Relaxed structures: CuZnO2

In CuZnO2, one O atom in 18 (site 3 of 6) was replaced by N or F. All runs used one cell of 36 atoms, in which the atoms and the lattice relaxed.

CuZnO2 (P3m1), relaxed in r2SCAN+D3(BJ)-ATM:
{"group": "P3m1", "cell": {"a": 3.182, "c": 15.647}, "sites": [["Cu", "1a", 0, 0, 0.5015], ["Cu", "1c", "2/3", "1/3", 0.0013], ["Cu", "1c", "2/3", "1/3", 0.6662], ["O", "1a", 0, 0, 0.0392], ["O", "1a", 0, 0, 0.3748], ["O", "1a", 0, 0, 0.7043], ["O", "1c", "2/3", "1/3", 0.2079], ["O", "1c", "2/3", "1/3", 0.5409], ["O", "1c", "2/3", "1/3", 0.8715], ["Zn", "1a", 0, 0, 0.1655], ["Zn", "1a", 0, 0, 0.8322], ["Zn", "1c", "2/3", "1/3", 0.3342]]}

N substituting for O (site 3 of 6) in CuZnO2 (P3m1), 1 in 18, relaxed in r2SCAN:
{"group": "P31m", "cell": {"a": 5.54, "c": 15.586}, "sites": [["Cu", "1a", 0, 0, 0.4964], ["Cu", "2b", "1/3", "2/3", 0.501], ["Cu", "3c", 0, 0.3322, 0.666], ["Cu", "3c", 0, 0.3337, 0.0021], ["N", "1a", 0, 0, 0.3781], ["O", "1a", 0, 0, 0.0388], ["O", "1a", 0, 0, 0.7043], ["O", "2b", "1/3", "2/3", 0.039], ["O", "2b", "1/3", "2/3", 0.3743], ["O", "2b", "1/3", "2/3", 0.7027], ["O", "3c", 0, 0.3295, 0.5402], ["O", "3c", 0, 0.3338, 0.2078], ["O", "3c", 0, 0.334, 0.871], ["Zn", "1a", 0, 0, 0.1665], ["Zn", "1a", 0, 0, 0.8332], ["Zn", "2b", "1/3", "2/3", 0.1668], ["Zn", "2b", "1/3", "2/3", 0.8319], ["Zn", "3c", 0, 0.3277, 0.3359]]}

N substituting for O (site 3 of 6) in CuZnO2 (P3m1), 1 in 18, relaxed in PBEsol:
{"group": "P31m", "cell": {"a": 5.52, "c": 15.596}, "sites": [["Cu", "1a", 0, 0, 0.4962], ["Cu", "2b", "1/3", "2/3", 0.5009], ["Cu", "3c", 0, 0.3321, 0.6656], ["Cu", "3c", 0, 0.3335, 0.0016], ["N", "1a", 0, 0, 0.3782], ["O", "1a", 0, 0, 0.0387], ["O", "1a", 0, 0, 0.7043], ["O", "2b", "1/3", "2/3", 0.0387], ["O", "2b", "1/3", "2/3", 0.3752], ["O", "2b", "1/3", "2/3", 0.703], ["O", "3c", 0, 0.3299, 0.5409], ["O", "3c", 0, 0.3339, 0.8718], ["O", "3c", 0, 0.3341, 0.208], ["Zn", "1a", 0, 0, 0.166], ["Zn", "1a", 0, 0, 0.8327], ["Zn", "2b", "1/3", "2/3", 0.166], ["Zn", "2b", "1/3", "2/3", 0.8316], ["Zn", "3c", 0, 0.3269, 0.3357]]}

N substituting for O (site 3 of 6) in CuZnO2 (P3m1), 1 in 18, relaxed in r2SCAN+D3(BJ)-ATM:
{"group": "P31m", "cell": {"a": 5.526, "c": 15.546}, "sites": [["Cu", "1a", 0, 0, 0.4965], ["Cu", "2b", "1/3", "2/3", 0.5011], ["Cu", "3c", 0, 0.3321, 0.666], ["Cu", "3c", 0, 0.3338, 0.002], ["N", "1a", 0, 0, 0.3781], ["O", "1a", 0, 0, 0.0388], ["O", "1a", 0, 0, 0.7044], ["O", "2b", "1/3", "2/3", 0.0391], ["O", "2b", "1/3", "2/3", 0.3743], ["O", "2b", "1/3", "2/3", 0.7027], ["O", "3c", 0, 0.3295, 0.5402], ["O", "3c", 0, 0.3338, 0.2078], ["O", "3c", 0, 0.3341, 0.8711], ["Zn", "1a", 0, 0, 0.1664], ["Zn", "1a", 0, 0, 0.8332], ["Zn", "2b", "1/3", "2/3", 0.1668], ["Zn", "2b", "1/3", "2/3", 0.8319], ["Zn", "3c", 0, 0.3276, 0.3358]]}

F substituting for O (site 3 of 6) in CuZnO2 (P3m1), 1 in 18, relaxed in r2SCAN:
{"group": "P31m", "cell": {"a": 5.553, "c": 15.802}, "sites": [["Cu", "1a", 0, 0, 0.5269], ["Cu", "2b", "1/3", "2/3", 0.5081], ["Cu", "3c", 0, 0.33, 0.0005], ["Cu", "3c", 0, 0.3375, 0.673], ["F", "1a", 0, 0, 0.3589], ["O", "1a", 0, 0, 0.0403], ["O", "1a", 0, 0, 0.7043], ["O", "2b", "1/3", "2/3", 0.0368], ["O", "2b", "1/3", "2/3", 0.3736], ["O", "2b", "1/3", "2/3", 0.706], ["O", "3c", 0, 0.3323, 0.8711], ["O", "3c", 0, 0.3351, 0.5377], ["O", "3c", 0, 0.3352, 0.2058], ["Zn", "1a", 0, 0, 0.1648], ["Zn", "1a", 0, 0, 0.8321], ["Zn", "2b", "1/3", "2/3", 0.1605], ["Zn", "2b", "1/3", "2/3", 0.8346], ["Zn", "3c", 0, 0.3618, 0.3292]]}

F substituting for O (site 3 of 6) in CuZnO2 (P3m1), 1 in 18, relaxed in PBEsol:
{"group": "P31m", "cell": {"a": 5.529, "c": 15.824}, "sites": [["Cu", "1a", 0, 0, 0.5301], ["Cu", "2b", "1/3", "2/3", 0.506], ["Cu", "3c", 0, 0.3299, 0.9996], ["Cu", "3c", 0, 0.3391, 0.6703], ["F", "1a", 0, 0, 0.3607], ["O", "1a", 0, 0, 0.04], ["O", "1a", 0, 0, 0.7054], ["O", "2b", "1/3", "2/3", 0.0365], ["O", "2b", "1/3", "2/3", 0.3754], ["O", "2b", "1/3", "2/3", 0.7066], ["O", "3c", 0, 0.3324, 0.8722], ["O", "3c", 0, 0.3353, 0.2061], ["O", "3c", 0, 0.3374, 0.5403], ["Zn", "1a", 0, 0, 0.1639], ["Zn", "1a", 0, 0, 0.8314], ["Zn", "2b", "1/3", "2/3", 0.1595], ["Zn", "2b", "1/3", "2/3", 0.8338], ["Zn", "3c", 0, 0.3622, 0.3285]]}

F substituting for O (site 3 of 6) in CuZnO2 (P3m1), 1 in 18, relaxed in r2SCAN+D3(BJ)-ATM:
{"group": "P31m", "cell": {"a": 5.541, "c": 15.745}, "sites": [["Cu", "1a", 0, 0, 0.5266], ["Cu", "2b", "1/3", "2/3", 0.508], ["Cu", "3c", 0, 0.3301, 0.0004], ["Cu", "3c", 0, 0.3378, 0.6726], ["F", "1a", 0, 0, 0.3599], ["O", "1a", 0, 0, 0.0401], ["O", "1a", 0, 0, 0.704], ["O", "2b", "1/3", "2/3", 0.0368], ["O", "2b", "1/3", "2/3", 0.374], ["O", "2b", "1/3", "2/3", 0.706], ["O", "3c", 0, 0.3321, 0.871], ["O", "3c", 0, 0.3349, 0.206], ["O", "3c", 0, 0.3351, 0.5377], ["Zn", "1a", 0, 0, 0.1647], ["Zn", "1a", 0, 0, 0.8317], ["Zn", "2b", "1/3", "2/3", 0.1606], ["Zn", "2b", "1/3", "2/3", 0.8345], ["Zn", "3c", 0, 0.3613, 0.3295]]}
